Y4Se3O4 (Amm2)

Y4Se3O4 was derived from La4Se3O4 (Amm2) by replacing La by Y.

How was it computed?
We optimised the atoms and lattice with plane-wave HSE06 in our DFT code, keeping the symmetry. For comparison we relaxed it with r2SCAN (our DFT code), the machine-learned potential MACE-MPA-0 and r2SCAN+D3(BJ)-ATM (our DFT code).

Computing times, on virtual CPUs of a shared AMD EPYC server
Method | k-points | One run
HSE06 (our DFT code) | 3×6×6 | 83 s on 4 CPUs
r2SCAN (our DFT code) | 3×6×6 | 67 s on 1 CPU
r2SCAN+D3(BJ)-ATM (our DFT code) | 3×6×6 | 46 s on 1 CPU
OFR2 (VASP) | 3×6×6 | not given
PBEsol0 (our DFT code) | 2×4×4 | 1.8 min on 1 CPU
MACE-MPA-0 | n/a | under 1 s on 1 CPU
One run is the wall time to compute the 11-atom cell from scratch, at fixed geometry with those k-points, plus any analysis of its bands, orbitals and charges, which differs between methods. Semilocal runs correct the energies, forces and stresses of PBEsol0 (our DFT code) for a coarse k-mesh, and a single run's time leaves them out.

A review of the runs doubts the band gap, as the k-mesh, or the interpolation on it, may be too coarse.

What does the calculation predict?
Property | HSE06 | r2SCAN | MACE-MPA-0 | r2SCAN+D3(BJ)-ATM
Band gap (eV) | 1.82 | 1.33 | n/a | 1.34
Formation energy (eV/atom) | −3.015 | −3.126 | −2.912 | −3.163
Volume per atom (Å³) | 17.93 | 18.02 | 18.33 | 17.84
Harmonic-mean electron mass (m_e) | n/a | 0.160 | n/a | 0.161
Harmonic-mean hole mass (m_e) | n/a | 0.21 | n/a | 0.21
Highest TO phonon at Γ (cm⁻¹) | n/a | n/a | 471 | n/a

In HSE06 the gap is indirect. The hybrid PBEsol0 in our DFT code disagrees on the band gap, giving 2.78 eV.

What is known of its stability?
At 0 K, PBEsol in our DFT code finds almost no stiffness against one strain.

Where are the atoms?
The crystal is orthorhombic (Amm2). Its primitive cell in fractional coordinates:
a, b, c = 8.277, 6.501, 6.501 Å; α, β, γ = 34.32°, 90°, 90°
O 0 0.593 0.593
O 0.5 0.616 0.616
O 0.2455 0.087 0.087
O 0.7545 0.087 0.087
Se 0 0.3194 0.3194
Se 0.3511 0.354 0.354
Se 0.6489 0.354 0.354
Y 0 0.0066 0.0066
Y 0.5 0.0205 0.0205
Y 0.2388 0.6807 0.6807
Y 0.7612 0.6807 0.6807